Trigonal SrV3O6 from first principles

The starting structure is that of BaNb3O6 (R3m), with Nb replaced by V, and Ba replaced by Sr.

VASP relaxed the atoms and the lattice in PBE+U, with PBE PAW potentials (O, V_pv, Sr_sv), a 520 eV cutoff, Gaussian smearing of 0.05 eV, U = 3.25 eV on V d and 8×8×8 k-points along the computed cell's own vectors. r2SCAN was run once at that geometry, with no U, from the same starting spins. The spins are collinear and spin–orbit coupling is left out, so no moment has an orbital part. An atom's moment is the part within a sphere round it, so the atoms' moments needn't add up to the cell's. In a test, such moments on V to Ni lay typically 0.2 to 0.4 μB from measured ordered moments. In a test, a search of spin orders like the one below ended with antiparallel spins for three in four known antiferromagnets, and with parallel ones for seven in eight ferromagnets.

Computing times, on virtual CPUs of a shared Intel Xeon server
Method | k-points | Work | Runs | Total CPU time
PBE+U (VASP) | 8×8×8 | 1 cell of 10 atoms, relaxed | 7 | 2.9 h
r2SCAN (VASP) | 8×8×8 | 1 cell of 10 atoms, fixed geometry | 1 | 22 min
A total includes any relaxation, mostly from another method's geometry, and further runs for band edges, spin states, other properties or references, whose cells and meshes can differ.

A machine-learned potential finds that the relaxed structure, once disturbed, distorts and gains about 74 meV per atom or more. The atoms moved far, or the cell changed much in shape, as it relaxed. So its bonds may not be those of the starting structure. In a metal, r2SCAN tends to overstate moments. The PBE+U formation energy is against the pure elements, each relaxed by the same method but with no U on V. It includes the fitted corrections of Wang et al. (2021) that the Materials Project uses: −0.687 eV for each O and −1.700 eV for each V. In a test on known compounds, such values lay typically 0.05 eV per atom from measured enthalpies, and over 0.18 in one case of ten. It doesn't show whether the crystal is stable against other compounds.

Net spin moment of the 10-atom cell: PBE+U gives 5.00 μB, r2SCAN gives 4.99 μB
Formation energy: PBE+U gives −2.276 eV/atom
Volume: PBE+U gives 11.06 Å³ per atom

In PBE+U the state given has parallel spins, and no gap or one of under 0.1 eV. Its spins started with sizes of 3 μB on V. The crystal was first relaxed from a start with parallel spins, and two other patterns of signs were then tried at that geometry. The first state is the one given. The nearest other had antiparallel spins that don't cancel, with a net moment of 1.74 μB for this cell, and lay 48 meV per atom of V above it. An order that wasn't tried may lie lower. The relaxation kept the symmetry of the atoms and their starting spins. Any distortions of under 0.02 Å were then averaged out.

The crystal is trigonal, R3m (No. 160, hexagonal axes), with a = 11.559 Å, c = 2.866 Å. These and the sites are of the conventional cell, and the computed one has 10 atoms.

Element | Site | Position | Spin moment in PBE+U (μB) | Spin moment in r2SCAN (μB)
O | 18c | 0.4545, 0.1270, 0.0185 | −0.09 | −0.07
V | 9b | 0.1528, 0.3055, 0.2108 | 1.72 | 1.65
Sr | 3a | 0, 0, 0.0621 | 0.03 | 0.03